Computed properties of TiWRh4 (F-43m)

TiWRh4 was derived from TiWCo4 (F-43m; itself made from TiCo2 by substitution) by replacing Co by Rh.

The geometry is from PBE (VASP, 500 eV cutoff) under symmetry constraints. Values from the machine-learned potential PET-OMat-S follow a separate relaxation.

Computing times, on virtual CPUs of a shared server
Method | k-points | One run
PBE (VASP) | 9×9×9 | 79 s on 1 CPU
SCAN (VASP) | 9×9×9 | 6.1 min on 1 CPU
PET-OMat-S | n/a | under 1 s on 1 CPU
One run is the wall time to compute the 6-atom cell from scratch, at fixed geometry with those k-points, plus any analysis of its bands, orbitals and charges, which differs between methods.

A machine-learned potential finds that this structure, once disturbed, distorts and gains at least 225 meV per atom. The density of states is a broadened average over interpolated bands, and can be 20% or more from the value at the Fermi level itself.

Formation energy (eV/atom): PBE gives −0.011, PET-OMat-S gives −0.017
Volume per atom (Å³): PBE gives 15.26, PET-OMat-S gives 15.24
Density of states at E_F (states/eV per atom): PBE gives 1.56

It has no band gap in PBE.

At 0 K, PET-OMat-S finds it unstable, with imaginary vibration at the zone centre (down to 131i cm⁻¹).

data_TiWRh4
_symmetry_space_group_name_H-M 'F-43m'
_symmetry_Int_Tables_number 216
_cell_length_a 7.155
_cell_length_b 7.155
_cell_length_c 7.155
_cell_angle_alpha 90
_cell_angle_beta 90
_cell_angle_gamma 90
loop_
_atom_site_label
_atom_site_fract_x
_atom_site_fract_y
_atom_site_fract_z
Ti1 0 0 0
Rh1 0.125 0.125 0.625
W1 0.25 0.25 0.25